Computed properties of KCuF2 (R-3m)

KCuF2 was modelled from LiCuF2 (R-3m) by replacing Li by K.

How was it computed?
Structure relaxed by HSE06 in the program VASP. Also run on that structure: G0W0@HSE06 (VASP). Relaxed separately: r2SCAN (VASP) and local-orbital PBEsol+U (SIESTA; U = 5.5 eV on Cu 3d).

Computing times, on virtual CPUs of a shared Intel Xeon server
Method | k-points | One run
HSE06 (VASP) | 4×4×4 | not given
r2SCAN (VASP) | 9×9×9 | not given
PBEsol+U (SIESTA) | 9×9×9 | 37 s on 2 CPUs
mBEEF (VASP) | 9×9×9 | not given
mBJ (VASP) | 9×9×9 | not given
DD-r2SCANH (VASP) | 5×5×5 | not given
G0W0@HSE06 (VASP) | 4×4×4 | not given
evGW0@r2SCAN (VASP) | 4×4×4 | not given
G0W0+BSE (VASP) | 7×7×7 | not given
One run is the wall time to compute the 4-atom cell from scratch, at fixed geometry with those k-points, plus any analysis of its bands, orbitals and charges, which differs between methods. One run of DD-r2SCANH (VASP) leaves out the run for its permittivity. Semilocal runs correct the energies, forces and stresses of HSE06 (VASP) for a coarse k-mesh, and a single run's time leaves them out. The time of a method with +BSE in its name includes its semilocal bands and screening, but not the run whose gap it borrows.

The cell's proportions changed by 26% as it relaxed. The G0W0@HSE06 k-mesh misses a band edge, which was reached by a step of 0.13 eV along the r2SCAN bands. The HSE06 k-mesh is coarse, which can put its gap about 0.05 eV off.

Where are the atoms?
The crystal is trigonal (R-3m). Its primitive cell in fractional coordinates:
a, b, c = 3.976, 3.976, 6.715 Å; α, β, γ = 90°, 107.22°, 120°
K 0 0 0
F 0.8087 0.4043 0.213
F 0.1913 0.5957 0.787
Cu 0 0.5 0.5

K has 6 F at 2.66 Å.

What does the calculation predict?
Method | Band gap (eV) | Formation energy (eV/atom) | Volume per atom (Å³) | Harmonic-mean electron mass (m_e)
HSE06 | 3.94 | −2.077 | 21.60 | n/a
G0W0@HSE06 | 5.79 | n/a | n/a | n/a
r2SCAN | 2.62 | −2.079 | 20.28 | 1.172
PBEsol+U | 2.58 | n/a | 20.61 | n/a

In HSE06 the gap is indirect; the conduction edge is mainly Cu d. The self-consistent evGW0@r2SCAN in the program VASP gives a band gap of 5.45 eV. mBJ in the program VASP disagrees on the harmonic-mean electron mass, giving 1.661 m_e. Excitons were added by the Bethe-Salpeter equation (G0W0+BSE, in VASP), on r2SCAN bands moved rigidly to the gap of G0W0@HSE06. In tests, such excitons' binding energies lay 10 to 90% above those of published calculations. The ions are held still. In a polar crystal their screening weakens the real binding, at times severalfold if it is well under 1 eV. The equation's k-mesh and limited bands can put its refractive index 5% off, or 10% near the absorption edge. Too narrow a borrowed gap puts the excitons too low by as much, and an index too high. In G0W0+BSE, the lowest direct exciton's binding energy is 3.10 eV, the lowest bright exciton's energy is 4.75 eV and the mean refractive index at 589 nm is 1.55. The binding energy counts from the smallest direct gap, and that exciton is dark or weak.

What is known of its stability?
At 0 K, PBEsol in the program Quantum ESPRESSO finds it unstable, with imaginary vibration at the zone centre (down to 32i cm⁻¹), though PBEsol in the program VASP finds no imaginary vibration at the zone centre.